Crystal record: Ca4Cr6WO16 (C2)

The starting structure is that of Ca4Al6WO16 (I-43m), with Al replaced by Cr.

Method
VASP relaxed the atoms and the lattice in PBE+U, with PBE PAW potentials (O, Ca_pv, Cr_pv, W_sv), a 520 eV cutoff, Gaussian smearing of 0.05 eV, U = 3.7 eV on Cr d, U = 6.2 eV on W d and 3×3×3 k-points along the computed cell's own vectors. r2SCAN was run once at that geometry, with no U, from the same starting spins. Its potential for Cr has the 3p shell in the core. The spins are collinear and spin–orbit coupling is left out, so no moment has an orbital part. An atom's moment is the part within a sphere round it, so the atoms' moments needn't add up to the cell's. In a test, such moments on V to Ni lay typically 0.2 to 0.4 μB from measured ordered moments. In a test, a search of spin orders like the one below ended with antiparallel spins for three in four known antiferromagnets, and with parallel ones for seven in eight ferromagnets.

Computing times, on virtual CPUs of a shared server
Method | k-points | Work | Runs | Total CPU time
PBE+U (VASP) | 3×3×3 | 1 cell of 27 atoms, relaxed | 30 | 28 h
r2SCAN (VASP) | 3×3×3 | 1 cell of 27 atoms, fixed geometry | 1 | 93 min
A total includes any relaxation, mostly from another method's geometry, and further runs for band edges, spin states, other properties or references, whose cells and meshes can differ.

The atoms moved far, or the cell changed much in shape, as it relaxed. So its bonds may not be those of the starting structure. The PBE+U formation energy is against the pure elements, each relaxed by the same method but with no U on Cr or W. It includes the fitted corrections of Wang et al. (2021) that the Materials Project uses: −0.687 eV for each O, −1.999 eV for each Cr and −4.438 eV for each W. In a test on known compounds, such values lay typically 0.05 eV per atom from measured enthalpies, and over 0.18 in one case of ten. It doesn't show whether the crystal is stable against other compounds.

Structure
The crystal is monoclinic, C2 (No. 5), with a = 13.087 Å, b = 10.437 Å, c = 9.283 Å, β = 134.1°. These and the sites are of the conventional cell, and the computed one has 27 atoms.

Element | Site | Position | Spin moment in PBE+U (μB) | Spin moment in r2SCAN (μB)
O | 4c | 0.3292, 0.9545, 0.0020 | 0.00 | 0.00
O | 4c | 0.0424, 0.3185, 0.3645 | 0.03 | 0.01
O | 4c | 0.3262, 0.3259, 0.3588 | −0.01 | 0.01
O | 4c | 0.1946, 0.1829, 0.7302 | −0.01 | −0.01
O | 4c | 0.4718, 0.1737, 0.2808 | 0.01 | 0.01
O | 4c | 0.3238, 0.0354, 0.6493 | 0.00 | 0.00
O | 4c | 0.1458, 0.1062, 0.0794 | 0.00 | 0.00
O | 4c | 0.0609, 0.9083, 0.2064 | 0.00 | 0.00
Ca | 4c | 0.2884, 0.2568, 0.5679 | 0.00 | 0.00
Ca | 4c | 0.2401, 0.2444, 0.0149 | 0.00 | 0.00
Cr | 2b | 0, 0.7434, 1/2 | 2.83 | 2.71
Cr | 4c | 0.2372, 0.0016, 0.7407 | 2.83 | 2.71
Cr | 4c | 0.0012, 0.4949, 0.2620 | −2.82 | −2.69
Cr | 2b | 0, 0.2420, 1/2 | −2.87 | −2.76
W | 2a | 0, 0.0082, 0 | 0.00 | 0.00

Results
Property | Method and value
Net spin moment of the 27-atom cell | PBE+U gives 0.00 μB, r2SCAN gives 0.00 μB
Formation energy | PBE+U gives −2.385 eV/atom
Volume | PBE+U gives 16.85 Å³ per atom

In PBE+U the state given has antiparallel spins that cancel, and a gap at the computed k-points. Its spins started with sizes of 4 μB on Cr. The crystal was first relaxed from a start with parallel spins, and two other patterns of signs were then tried at that geometry. The lower lay 65 meV per atom of Cr below the first state, so it was relaxed in its turn and is the one given. The first had parallel spins, with a net moment of 18.00 μB for this cell. An order that wasn't tried may lie lower. The relaxation kept the symmetry of the atoms and their starting spins. Any distortions of under 0.02 Å were then averaged out. The crystal started in the space group I-43m and ended in C2. That change may belong to this one state at 0 K, and need not be seen in a sample.